Magnetic moments of CsMgGdS3 (Cmcm)

The starting structure is that of CsHoZnSe3 (Cmcm), with Ho replaced by Gd, Zn replaced by Mg, and Se replaced by S.

VASP relaxed the atoms and the lattice in PBE+U, with PBE PAW potentials (Mg, S, Cs_sv, Gd), a 520 eV cutoff, Gaussian smearing of 0.05 eV, U = 6 eV on Gd f and 3×3×2 k-points along the computed cell's own vectors. The spins are collinear and spin–orbit coupling is left out, so no moment has an orbital part. An atom's moment is the part within a sphere round it, so the atoms' moments needn't add up to the cell's. In a test, a search of spin orders like the one below ended with antiparallel spins for three in four known antiferromagnets, and with parallel ones for seven in eight ferromagnets.

Computing times, on virtual CPUs of a shared Intel Xeon server
Method | k-points | Work | Runs | Total CPU time
PBE+U (VASP) | 3×3×2 | 1 cell of 24 atoms, relaxed | 7 | 14 h
A total includes any relaxation, mostly from another method's geometry, and further runs for band edges, spin states, other properties or references, whose cells and meshes can differ.

The PBE+U formation energy is against the pure elements, each relaxed by the same method. It includes the fitted corrections of Wang et al. (2021) that the Materials Project uses: −0.503 eV for each S. In a test on known compounds, such values lay typically 0.05 eV per atom from measured enthalpies, and over 0.18 in one case of ten. It doesn't show whether the crystal is stable against other compounds.

Property | Method and value
Net spin moment of the 24-atom cell | PBE+U gives 0.00 μB
Formation energy | PBE+U gives −1.929 eV/atom
Volume | PBE+U gives 29.79 Å³ per atom

In PBE+U the state given has antiparallel spins that cancel, and a gap at the computed k-points. Its spins started with sizes of 7 μB on Gd. The cell was doubled to hold this order. The crystal was first relaxed from a start with parallel spins, and two other patterns of signs were then tried at that geometry. The lower lay 2 meV per atom of Gd below the first state, so it was relaxed in its turn and is the one given. The first had parallel spins, with a net moment of 28.00 μB for this cell. So small a difference leaves the true order open. The relaxation kept the symmetry of the atoms and their starting spins. Any distortions of under 0.02 Å were then averaged out.

The crystal is orthorhombic (Cmcm). Its 24-atom cell in POSCAR format:
CsMgGdS3
1.0
2.0847 -7.8246 0
8.3386 0 0
0 0 10.9588
Mg S Cs Gd
4 12 4 4
Direct
0.0752 0.7312 0.25
0.9248 0.7688 0.75
0.0752 0.2312 0.25
0.9248 0.2688 0.75
0.2254 0.6937 0.442
0.7746 0.8063 0.558
0.7746 0.8063 0.942
0.2254 0.6937 0.058
0.9003 0.5249 0.25
0.0997 0.9751 0.75
0.2254 0.1937 0.442
0.7746 0.3063 0.558
0.7746 0.3063 0.942
0.2254 0.1937 0.058
0.9003 0.0249 0.25
0.0997 0.4751 0.75
0.5223 0.8694 0.25
0.4777 0.6306 0.75
0.5223 0.3694 0.25
0.4777 0.1306 0.75
0 0 0.5
0 0 0
0 0.5 0.5
0 0.5 0

Spin moments in μB, in the same order of atoms:
PBE+U: 0.00 0.00 0.00 0.00 0.00 0.00 0.00 0.00 0.00 0.00 0.00 0.00 0.00 0.00 0.00 0.00 0.00 0.00 0.00 0.00 6.86 −6.86 −6.86 6.86